Al3As2Sb (C222)

This crystal was modelled from In3As2Sb (I-4m2; itself made from InAs by substitution) by replacing In by Al, then rearranging the As and Sb atoms into a pattern of space group C222.

Method
VASP relaxed the cell in PBE, with PBE PAW potentials (Al, As, Sb), a 370 eV cutoff, Gaussian smearing of 0.02 eV. That geometry also served for the hybrid HSE06@PBE (GPAW). A copy was also relaxed with the machine-learned potential PET-OMat-S+D3(BJ).

Computing times, on virtual CPUs of a shared server
Method | k-points | One run
PBE (VASP) | 4×4×4 | not given
revTPSS (VASP) | 4×4×4 | not given
HSE06@PBE (GPAW) | 2×2×2 | 2.6 min on 2 CPUs
PET-OMat-S+D3(BJ) | n/a | under 1 s on 1 CPU
One run is the wall time to compute the 12-atom cell from scratch, at fixed geometry with those k-points, plus any analysis of its bands, orbitals and charges, which differs between methods.

Structure
data_Al3As2Sb
_symmetry_space_group_name_H-M 'C222'
_symmetry_Int_Tables_number 21
_cell_length_a 5.901
_cell_length_b 17.674
_cell_length_c 5.903
_cell_angle_alpha 90
_cell_angle_beta 90
_cell_angle_gamma 90
loop_
_atom_site_label
_atom_site_fract_x
_atom_site_fract_y
_atom_site_fract_z
As1 0 0 0.5
As2 0 0.5 0
As3 0 0.1631 0
Sb1 0 0.3338 0.5
Al1 0.2403 0.0792 0.7555
Al2 0.25 0.25 0.2237

Stability
At 0 K, PET-OMat-S+D3(BJ) finds no imaginary vibration in a supercell of 48 atoms. In PBE another ordering, of space group C2221, lies 6 meV/atom lower.

Properties
Property | PBE | HSE06@PBE | PET-OMat-S+D3(BJ)
Band gap (eV) | 0.87 | 1.50 | n/a
Formation energy (eV/atom) | −0.353 | n/a | −0.269
Volume per atom (Å³) | 25.65 | n/a | 24.78
Bulk modulus (GPa) | n/a | n/a | 66

In PBE the gap is direct in this ordered cell; the valence edge is mainly As p and Sb p; the conduction edge is mainly As s and Al s.